Crystal record: Ba2Co2Pd3Al4 (Cmce)

The starting structure is that of Ba2Pd5Ge4 (Cmce), with the Pd on one of its sites replaced by Co, and Ge replaced by Al.

VASP relaxed the atoms and the lattice in PBE, with PBE PAW potentials (Al, Co, Pd, Ba_sv_GW), a 520 eV cutoff, Gaussian smearing of 0.1 eV and 3×3×5 k-points along the computed cell's own vectors. The spins are collinear and spin–orbit coupling is left out, so no moment has an orbital part. An atom's moment is the part within a sphere round it, so the atoms' moments needn't add up to the cell's.

Computing times, on virtual CPUs of a shared Intel Xeon server
Method | k-points | Work | Runs | Total CPU time
PBE (VASP) | 3×3×5 | 1 cell of 22 atoms, relaxed | 4 | 3 h
A total includes any relaxation, mostly from another method's geometry, and further runs for band edges, spin states, other properties or references, whose cells and meshes can differ.

The PBE formation energy is against the pure elements, each relaxed by the same method, and has no fitted corrections. In a test on known compounds, such values lay typically 0.05 eV per atom from measured enthalpies, and over 0.18 in one case of ten. It doesn't show whether the crystal is stable against other compounds.

Net spin moment of the 22-atom cell: PBE gives 0.00 μB
Formation energy: PBE gives −0.476 eV/atom
Volume: PBE gives 19.93 Å³ per atom

In PBE the state given has no atom with a moment of 0.1 μB or more, and no gap or one of under 0.1 eV. Its spins started with sizes of 2.5 μB on Co. The crystal was first relaxed from a start with parallel spins, and two other patterns of signs were then tried at that geometry. Both ended with much the same moments as the first. An order that wasn't tried may lie lower. The relaxation kept the symmetry of the atoms and their starting spins. Any distortions of under 0.02 Å were then averaged out.

The crystal is orthorhombic (Cmce). Its 22-atom cell in fractional coordinates:
a, b, c = 8.832, 8.832, 5.911 Å; α, β, γ = 90°, 90°, 108.06°
Al 0.9626 0.6967 0.0457
Al 0.6967 0.9626 0.9543
Al 0.1967 0.4626 0.5457
Al 0.4626 0.1967 0.4543
Al 0.0374 0.3033 0.9543
Al 0.3033 0.0374 0.0457
Al 0.8033 0.5374 0.4543
Al 0.5374 0.8033 0.5457
Co 0.0131 0.4869 0.25
Co 0.4869 0.0131 0.75
Co 0.9869 0.5131 0.75
Co 0.5131 0.9869 0.25
Pd 0.232 0.268 0.25
Pd 0.268 0.232 0.75
Pd 0.768 0.732 0.75
Pd 0.732 0.768 0.25
Pd 0 0 0
Pd 0.5 0.5 0.5
Ba 0.3586 0.6414 0.0404
Ba 0.6414 0.3586 0.9596
Ba 0.1414 0.8586 0.5404
Ba 0.8586 0.1414 0.4596

Spin moments in μB, in the same order of atoms:
PBE: 0.00 0.00 0.00 0.00 0.00 0.00 0.00 0.00 0.00 0.00 0.00 0.00 0.00 0.00 0.00 0.00 0.00 0.00 0.00 0.00 0.00 0.00